Relaxed structures: RbTl2InBr4

One point defect at a time was put into RbTl2InBr4: Tl-on-Br antisite (next to 1 In, 2 Rb and 3 Tl); In vacancy; Tl vacancy (site 2 of 2). The perfect cell has 32 atoms. Its lattice was held, and the atoms relaxed.

RbTl2InBr4 (P2/m), relaxed in PBEsol:
{"group": "P2/m", "cell": {"a": 8.088, "b": 4.677, "c": 8.098, "beta": 109.42}, "sites": [["Br", "2m", 0.2504, 0, 0.7457], ["Br", "2n", 0.2543, 0.5, 0.2566], ["In", "1f", 0, 0.5, 0.5], ["Rb", "1a", 0, 0, 0], ["Tl", "1e", 0.5, 0.5, 0], ["Tl", "1g", 0.5, 0, 0.5]]}

A neutral Tl-on-Br antisite (next to 1 In, 2 Rb and 3 Tl) in RbTl2InBr4 (P2/m), 32-atom cell, spin-polarized, relaxed in PBEsol:
32
Lattice="0 9.3549 0 -5.401 -4.6774 -7.6331 -10.7941 0 7.6165" pbc="T T T"
Br -4.144 2.339 -5.823
Br -8.115 0.021 -5.664
Br -8.115 4.656 -5.664
Tl -3.87 -2.339 -5.417
Tl -10.79 -4.651 -3.785
Tl -6.77 -2.339 -3.757
Tl -10.79 -0.027 -3.785
Tl -6.771 2.339 -3.78
Br -13.479 0.019 -1.876
Br -5.287 0.032 -1.853
Br -9.509 2.339 -1.929
Br -5.287 4.645 -1.853
Br -13.479 4.659 -1.876
Br -9.59 -2.339 -1.846
Rb -0.159 4.839 -0.164
Rb -0.159 9.194 -0.164
In -12.129 2.339 -0.051
Rb -8.075 -0.002 -0.016
Rb -8.075 4.679 -0.016
In -4.086 7.016 -0.001
In -12.163 -2.339 0.106
In -4.024 2.339 0.055
Br -10.793 0.02 1.924
Br -6.627 2.339 1.892
Br -10.793 4.658 1.924
Br -6.649 7.016 1.907
Tl -13.522 0.247 3.696
Tl -13.522 4.43 3.696
Tl -9.349 2.339 3.818
Tl -9.416 7.016 3.755
Br -12.351 7.016 5.32
Br -12.037 2.339 5.696

A neutral In vacancy in RbTl2InBr4 (P2/m), 32-atom cell, relaxed in PBEsol:
{"group": "C2/m", "cell": {"a": 18.701, "b": 9.355, "c": 13.211, "beta": 90.07}, "sites": [["Br", "4i", 0.0031, 0.5, 0.7261], ["Br", "4i", 0.0061, 0, 0.7578], ["Br", "4i", 0.2473, 0.5, 0.7608], ["Br", "4i", 0.2497, 0.5, 0.2612], ["Br", "8j", 0.1193, 0.2926, 0.5045], ["Br", "8j", 0.1256, 0.2575, 0.9993], ["In", "2d", 0, 0.5, 0.5], ["In", "4i", 0.2495, 0.5, 0.0003], ["Rb", "8j", 0.1225, 0.2449, 0.2539], ["Tl", "2a", 0, 0, 0], ["Tl", "2b", 0, 0.5, 0], ["Tl", "4i", 0.2458, 0, 0.4966], ["Tl", "8j", 0.1253, 0.2431, 0.7492]]}

A neutral Tl vacancy (site 2 of 2) in RbTl2InBr4 (P2/m), 32-atom cell, relaxed in PBEsol:
{"group": "C2/m", "cell": {"a": 18.701, "b": 9.355, "c": 13.211, "beta": 90.07}, "sites": [["Br", "4i", 0.0015, 0, 0.2458], ["Br", "4i", 0.0016, 0.5, 0.7529], ["Br", "4i", 0.2423, 0, 0.2491], ["Br", "4i", 0.244, 0.5, 0.2536], ["Br", "8j", 0.1238, 0.257, 0.0197], ["Br", "8j", 0.1279, 0.2499, 0.5184], ["In", "8j", 0.1216, 0.2442, 0.2422], ["Rb", "2c", 0, 0, 0.5], ["Rb", "2d", 0, 0.5, 0.5], ["Rb", "4i", 0.2456, 0, 0.9973], ["Tl", "2b", 0, 0.5, 0], ["Tl", "4i", 0.2498, 0.5, 0.5011], ["Tl", "8j", 0.1233, 0.2435, 0.7592]]}
